Relaxed structures: Fe2Pt5Ni3

In Fe2Pt5Ni3, every Pt atom was replaced by Mn, Co or Pd. Each began in the structure of Fe2Pt5Ni3, and the atoms and the lattice relaxed within its symmetry.

Fe2Mn5Ni3 (C2/m), held on the lattice of Fe2Pt5Ni3, spin-polarized, relaxed in PBEsol (Quantum ESPRESSO) (doubtful):
{"group": "C2/m", "cell": {"a": 8.416, "b": 3.665, "c": 8.494, "beta": 90.4}, "sites": [["Fe", "4i", 0.2109, 0, 0.4183], ["Mn", "2d", 0, 0.5, 0.5], ["Mn", "4i", 0.1119, 0.5, 0.2244], ["Mn", "4i", 0.1819, 0.5, 0.8912], ["Ni", "2a", 0, 0, 0], ["Ni", "4i", 0.0869, 0, 0.6921]]}
